Relaxed structures: Ta2CSi

In Ta2CSi, every Ta atom was replaced by V, Nb or Mo. Each began in the structure of Ta2CSi, and the atoms and the lattice relaxed within its symmetry.

Ta2CSi (R-3m), unstable to distortion according to a learned potential, relaxed in r2SCAN (VASP):
{"group": "R-3m", "cell": {"a": 3.139, "c": 19.727}, "sites": [["C", "3b", 0, 0, 0.5], ["Si", "3a", 0, 0, 0], ["Ta", "6c", 0, 0, 0.2273]]}

V2CSi (R-3m), relaxed in r2SCAN (VASP):
{"group": "R-3m", "cell": {"a": 2.879, "c": 19.096}, "sites": [["C", "3b", 0, 0, 0.5], ["Si", "3a", 0, 0, 0], ["V", "6c", 0, 0, 0.2253]]}

V2CSi (R-3m), held on the lattice of Ta2CSi, relaxed in r2SCAN (VASP):
{"group": "R-3m", "cell": {"a": 3.139, "c": 19.728}, "sites": [["C", "3b", 0, 0, 0.5], ["Si", "3a", 0, 0, 0], ["V", "6c", 0, 0, 0.2184]]}

V2CSi (R-3m), held on the lattice of Ta2CSi, relaxed in PBEsol (GPAW):
{"group": "R-3m", "cell": {"a": 3.11, "c": 19.804}, "sites": [["C", "3b", 0, 0, 0.5], ["Si", "3a", 0, 0, 0], ["V", "6c", 0, 0, 0.2197]]}
